In3PAsSb (C2221)

In3PAsSb was built from Al3PAsSb (C2221; itself made from AlAs by substitution) by replacing Al by In.

How was it computed?
r2SCAN: meta-GGA DFT (our DFT code), gave the structure
HSE06: hybrid DFT (our DFT code), relaxed for itself

Computing times, on virtual CPUs of a shared AMD EPYC server
Method | k-points | One run
r2SCAN (our DFT code) | 5×5×4 | 4 min on 1 CPU
mBJ (VASP) | 5×5×4 | not given
mBEEF (VASP) | 5×5×4 | not given
HSE06 (our DFT code) | 3×3×3 | 2 min on 2 CPUs
PBE0+SOC (our DFT code) | 3×3×3 | 4.1 min on 16 CPUs
One run is the wall time to compute the 12-atom cell from scratch, at fixed geometry with those k-points, plus any analysis of its bands, orbitals and charges, which differs between methods. Semilocal runs correct the energies, forces and stresses of HSE06 (our DFT code) and PBE0+SOC (our DFT code) for a coarse k-mesh, and a single run's time leaves them out.

Spin-orbit coupling is left out of the properties listed below, though the crystal holds Sb. The formation energy's elemental references include orthorhombic P. For the thermal conductivity, force constants were fitted to randomly displaced supercells, with k-meshes of their own, for the phonons' Boltzmann equation with three-phonon, four-phonon and isotope scattering. The crystal is perfect, ordered and at its 0 K volume, and conduction and scattering by electrons are left out. With r2SCAN or PBEsol, half of about 90 measured crystals came within a fifth and nine in ten within a factor of 2, not counting the softest and most anharmonic, for which no value is given. Where a gap was too narrow for Born charges, long-range dipole forces are left out, which in tests changed a value by up to about 10%. A random alloy can conduct several times less than an ordered one, and tens of times less if its masses differ widely. A learned potential lacks long-range dipole forces, and is typically 10 to 25% from DFT. The HSE06 k-mesh is coarse, which can put its gap about 0.05 eV off.

What does the calculation predict?
Property | r2SCAN | HSE06
Band gap (eV) | 0.26 | 0.53
Formation energy (eV/atom) | −0.316 | −0.286
Volume per atom (Å³) | 29.56 | 29.49
Mean lattice thermal conductivity at 300 K (W/(m K)) | 13.2 | n/a

The r2SCAN gap is so narrow that the bands may be crossed or inverted. PBE0 typically makes a semiconductor's gap 0.5 eV too wide. The hybrid PBE0+SOC in our DFT code disagrees on the band gap, giving 0.97 eV. The machine-learned potential PET-OMAD-S disagrees on the formation energy, giving −0.142 eV/atom.

What is known of its stability?
At 0 K, r2SCAN finds no imaginary vibration at the zone centre.

Where are the atoms?
Orthorhombic, C2221 (No. 20), with a = 6.199 Å, b = 18.482 Å, c = 6.191 Å
In 8c (0.238, 0.1686, 0.025), 4a (0.777, 0, 0)
P 4b (0, 0.0831, 1/4)
As 4b (0, 0.2465, 3/4)
Sb 4b (0, 0.4142, 1/4)